Crystal record: Ta4Mo3 (R3m)

The starting structure is a calculated one from the Alexandria database (agm003258008).

Our DFT code relaxed the cell in r2SCAN, with our DFT code's soft PAW datasets, plane waves to 500 eV, Gaussian smearing of 0.1 eV. That geometry also served for the hybrid HSE06 (our DFT code). A copy was also relaxed with PBEsol (our DFT code) and the machine-learned potential SevenNet-0.

Computing times, on virtual CPUs of a shared AMD EPYC server
Method | k-points | One run
r2SCAN (our DFT code) | 11×11×11 | 2.1 min on 2 CPUs
r2SCAN (VASP) | 11×11×11 | not given
PBEsol (our DFT code) | 11×11×11 | 94 s on 1 CPU
HSE06 (our DFT code) | 10×10×10 | 81 s on 16 CPUs
SevenNet-0 | n/a | under 1 s on 1 CPU
One run is the wall time to compute the 7-atom cell from scratch, at fixed geometry with those k-points, plus any analysis of its bands, orbitals and charges, which differs between methods.

HSE06 tends to make a metal's bands too wide and its moments too large, so a GGA is often nearer to measurement. The density of states is a broadened average over interpolated bands, and can be 20% or more from the value at the Fermi level itself.

The crystal is trigonal (R3m). Its primitive cell in extended XYZ format, in Å:
7
Lattice="-2.2846 3.957 0 2.2846 3.957 0 -2.2846 -1.319 -6.5211" pbc="T T T"
Mo 0 5.276 -1.843
Mo 0 2.638 -1.008
Mo 0 2.638 -3.722
Ta 0 2.638 -6.519
Ta -2.285 3.957 -2.83
Ta -2.285 3.957 -5.662
Ta -2.285 1.319 -4.636

Property | Method and value
Formation energy (eV/atom) | r2SCAN gives −0.111, PBEsol gives −0.111, SevenNet-0 gives −0.225
Volume per atom (Å³) | r2SCAN gives 16.84, PBEsol gives 16.50, SevenNet-0 gives 17.14
Bulk modulus (GPa) | PBEsol gives 238, SevenNet-0 gives 226
Density of states at E_F (states/eV per atom) | r2SCAN gives 0.80, HSE06 gives 0.71, PBEsol gives 0.79
Shear modulus (GPa) | PBEsol gives 74, SevenNet-0 gives 33
Debye temperature from elasticity (K) | PBEsol gives 296, SevenNet-0 gives 202
Highest phonon at Γ (cm⁻¹) | PBEsol gives 223, SevenNet-0 gives 161

It has no band gap in r2SCAN, and the states at the Fermi level are mainly Ta d and Mo d. It has none in HSE06 either.

At 0 K, PBEsol finds no imaginary vibration at the zone centre.